Relaxed structures: Pb4Se2STe

In Pb4Se2STe, every Pb atom was replaced by Ge, Cd or Sn. Each began in the structure of Pb4Se2STe, and the atoms and the lattice relaxed within its symmetry.

Pb4Se2STe (Cmmm), relaxed in LDA (GPAW):
{"group": "Cmmm", "cell": {"a": 8.574, "b": 12.125, "c": 4.286}, "sites": [["Pb", "4g", 0.2325, 0, 0], ["Pb", "4j", 0, 0.2414, 0.5], ["S", "2d", 0, 0, 0.5], ["Se", "4e", 0.25, 0.25, 0], ["Te", "2c", 0, 0.5, 0.5]]}

Pb4Se2STe (Cmmm), relaxed in B3LYP (our DFT code):
{"group": "Cmmm", "cell": {"a": 8.952, "b": 12.661, "c": 4.475}, "sites": [["Pb", "4g", 0.234, 0, 0], ["Pb", "4j", 0, 0.2421, 0.5], ["S", "2d", 0, 0, 0.5], ["Se", "4e", 0.25, 0.25, 0], ["Te", "2c", 0, 0.5, 0.5]]}

Ge4Se2STe (Cmmm), unstable to distortion according to a learned potential, relaxed in LDA (GPAW):
{"group": "Cmmm", "cell": {"a": 7.82, "b": 11.078, "c": 3.926}, "sites": [["Ge", "4g", 0.2318, 0, 0], ["Ge", "4j", 0, 0.241, 0.5], ["S", "2d", 0, 0, 0.5], ["Se", "4e", 0.25, 0.25, 0], ["Te", "2c", 0, 0.5, 0.5]]}

Ge4Se2STe (Cmmm), unstable to distortion according to a learned potential, relaxed in B3LYP (our DFT code):
{"group": "Cmmm", "cell": {"a": 8.193, "b": 11.605, "c": 4.102}, "sites": [["Ge", "4g", 0.2338, 0, 0], ["Ge", "4j", 0, 0.2418, 0.5], ["S", "2d", 0, 0, 0.5], ["Se", "4e", 0.25, 0.25, 0], ["Te", "2c", 0, 0.5, 0.5]]}

Ge4Se2STe (Cmmm), unstable to distortion according to a learned potential, relaxed in HSE06 (VASP):
{"group": "Cmmm", "cell": {"a": 7.973, "b": 11.299, "c": 4.001}, "sites": [["Ge", "4g", 0.2326, 0, 0], ["Ge", "4j", 0, 0.2414, 0.5], ["S", "2d", 0, 0, 0.5], ["Se", "4e", 0.25, 0.25, 0], ["Te", "2c", 0, 0.5, 0.5]]}

Cd4Se2STe (Cmmm), unstable to distortion according to a learned potential, relaxed in PBEsol (our DFT code):
{"group": "Cmmm", "cell": {"a": 8.097, "b": 11.398, "c": 3.949}, "sites": [["Cd", "4g", 0.2302, 0, 0], ["Cd", "4j", 0, 0.2418, 0.5], ["S", "2d", 0, 0, 0.5], ["Se", "4e", 0.25, 0.25, 0], ["Te", "2c", 0, 0.5, 0.5]]}

Cd4Se2STe (Cmmm), unstable to distortion according to a learned potential, relaxed in LDA (GPAW):
{"group": "Cmmm", "cell": {"a": 7.997, "b": 11.258, "c": 3.897}, "sites": [["Cd", "4g", 0.2305, 0, 0], ["Cd", "4j", 0, 0.242, 0.5], ["S", "2d", 0, 0, 0.5], ["Se", "4e", 0.25, 0.25, 0], ["Te", "2c", 0, 0.5, 0.5]]}

Cd4Se2STe (Cmmm), unstable to distortion according to a learned potential, relaxed in HSE06 (VASP):
{"group": "Cmmm", "cell": {"a": 8.137, "b": 11.495, "c": 4.044}, "sites": [["Cd", "4g", 0.2331, 0, 0], ["Cd", "4j", 0, 0.2433, 0.5], ["S", "2d", 0, 0, 0.5], ["Se", "4e", 0.25, 0.25, 0], ["Te", "2c", 0, 0.5, 0.5]]}

Sn4Se2STe (Cmmm), relaxed in LDA (GPAW):
{"group": "Cmmm", "cell": {"a": 8.351, "b": 11.831, "c": 4.191}, "sites": [["S", "2d", 0, 0, 0.5], ["Se", "4e", 0.25, 0.25, 0], ["Sn", "4g", 0.2315, 0, 0], ["Sn", "4j", 0, 0.241, 0.5], ["Te", "2c", 0, 0.5, 0.5]]}

Sn4Se2STe (Cmmm), relaxed in B3LYP (our DFT code):
{"group": "Cmmm", "cell": {"a": 8.783, "b": 12.436, "c": 4.403}, "sites": [["S", "2d", 0, 0, 0.5], ["Se", "4e", 0.25, 0.25, 0], ["Sn", "4g", 0.2337, 0, 0], ["Sn", "4j", 0, 0.2424, 0.5], ["Te", "2c", 0, 0.5, 0.5]]}

Sn4Se2STe (Cmmm), relaxed in HSE06 (VASP):
{"group": "Cmmm", "cell": {"a": 8.521, "b": 12.066, "c": 4.271}, "sites": [["S", "2d", 0, 0, 0.5], ["Se", "4e", 0.25, 0.25, 0], ["Sn", "4g", 0.2325, 0, 0], ["Sn", "4j", 0, 0.2411, 0.5], ["Te", "2c", 0, 0.5, 0.5]]}

Sn4Se2STe (Cmmm), held on the lattice of Pb4Se2STe, relaxed in r2SCAN (our DFT code):
{"group": "Cmmm", "cell": {"a": 8.785, "b": 12.429, "c": 4.396}, "sites": [["S", "2d", 0, 0, 0.5], ["Se", "4e", 0.25, 0.25, 0], ["Sn", "4g", 0.2332, 0, 0], ["Sn", "4j", 0, 0.2417, 0.5], ["Te", "2c", 0, 0.5, 0.5]]}

Sn4Se2STe (Cmmm), held on the lattice of Pb4Se2STe, relaxed in PBEsol (our DFT code):
{"group": "Cmmm", "cell": {"a": 8.675, "b": 12.272, "c": 4.34}, "sites": [["S", "2d", 0, 0, 0.5], ["Se", "4e", 0.25, 0.25, 0], ["Sn", "4g", 0.2321, 0, 0], ["Sn", "4j", 0, 0.2414, 0.5], ["Te", "2c", 0, 0.5, 0.5]]}

Sn4Se2STe (Cmmm), held on the lattice of Pb4Se2STe, relaxed in LDA (GPAW):
{"group": "Cmmm", "cell": {"a": 8.574, "b": 12.125, "c": 4.286}, "sites": [["S", "2d", 0, 0, 0.5], ["Se", "4e", 0.25, 0.25, 0], ["Sn", "4g", 0.2322, 0, 0], ["Sn", "4j", 0, 0.2415, 0.5], ["Te", "2c", 0, 0.5, 0.5]]}

Sn4Se2STe (Cmmm), held on the lattice of Pb4Se2STe, relaxed in B3LYP (our DFT code):
{"group": "Cmmm", "cell": {"a": 8.952, "b": 12.661, "c": 4.476}, "sites": [["S", "2d", 0, 0, 0.5], ["Se", "4e", 0.25, 0.25, 0], ["Sn", "4g", 0.2342, 0, 0], ["Sn", "4j", 0, 0.2422, 0.5], ["Te", "2c", 0, 0.5, 0.5]]}

Sn4Se2STe (Cmmm), held on the lattice of Pb4Se2STe, relaxed in HSE06 (VASP):
{"group": "Cmmm", "cell": {"a": 8.768, "b": 12.404, "c": 4.386}, "sites": [["S", "2d", 0, 0, 0.5], ["Se", "4e", 0.25, 0.25, 0], ["Sn", "4g", 0.2333, 0, 0], ["Sn", "4j", 0, 0.2416, 0.5], ["Te", "2c", 0, 0.5, 0.5]]}
